Relaxed structures: KSnSb

One point defect at a time was put into KSnSb: Sb vacancy; Sb interstitial. The perfect cell has 24 atoms. Its lattice was held, and the atoms relaxed.

KSnSb (P63mc), relaxed in r2SCAN (VASP):
{"group": "P6_3mc", "cell": {"a": 4.416, "c": 13.096}, "sites": [["K", "2b", "1/3", "2/3", 0.0012], ["Sb", "2b", "1/3", "2/3", 0.3114], ["Sn", "2a", 0, 0, 0.2029]]}

KSnSb (P63mc), relaxed in PBEsol (GPAW):
{"group": "P6_3mc", "cell": {"a": 4.363, "c": 12.932}, "sites": [["K", "2b", "1/3", "2/3", 0.0011], ["Sb", "2b", "1/3", "2/3", 0.3122], ["Sn", "2a", 0, 0, 0.2022]]}

A neutral Sb interstitial in KSnSb (P63mc), 24-atom cell, spin-polarized, relaxed in r2SCAN (VASP):
25
Lattice="8.8316 0 0 -4.4158 7.6484 0 0 0 13.0962" pbc="T T T"
K 4.558 2.538 0.034
K 0.318 2.62 0.027
K -2.266 6.311 0.106
Sb 3.982 5.12 2.267
Sb 6.927 1.336 2.383
Sb 2.359 1.171 2.576
Sb -0.158 5.012 2.553
Sn 0.348 7.607 3.842
Sn 5.292 3.141 3.91
Sn -4.228 7.427 3.942
Sn 2.044 3.749 3.951
Sb -1.793 5.222 4.788
K 2.545 1.111 6.449
K 6.965 1.535 6.513
K 4.346 5.148 6.793
K 0.534 5.195 7.018
Sb 0.276 2.562 9.125
Sb 4.596 2.591 9.093
Sb -2.102 6.37 9.099
Sb 2.413 6.621 9.26
Sn 4.432 0.08 10.537
Sn -1.985 3.814 10.515
Sn 2.44 3.956 10.517
Sn 0.258 0.097 10.645
K 2.057 6.543 13.028

A neutral Sb interstitial in KSnSb (P63mc), 24-atom cell, spin-polarized, relaxed in PBEsol (GPAW):
25
Lattice="8.7255 0 0 -4.3628 7.5565 0 0 0 12.9325" pbc="T T T"
K 4.541 2.53 0.042
K 0.408 2.585 0.007
K -2.3 6.209 0.125
Sb 3.839 5.065 2.266
Sb 6.922 1.392 2.37
Sb -0.241 4.868 2.489
Sb 2.397 1.129 2.553
Sn 0.435 7.427 3.766
Sn 5.161 3.073 3.881
Sn 1.933 3.664 3.934
Sn -4.126 7.318 3.919
Sb -1.818 5.21 4.736
K 2.59 1.083 6.363
K 6.957 1.565 6.399
K 4.213 5.083 6.69
K 0.492 5.138 6.95
Sb -2.124 6.264 8.948
Sb 0.342 2.524 9.009
Sb 4.573 2.568 8.957
Sb 2.352 6.608 9.128
Sn 4.307 0.089 10.4
Sn -1.915 3.751 10.384
Sn 2.463 3.965 10.38
Sn 0.25 0.09 10.53
K 1.976 6.519 12.881
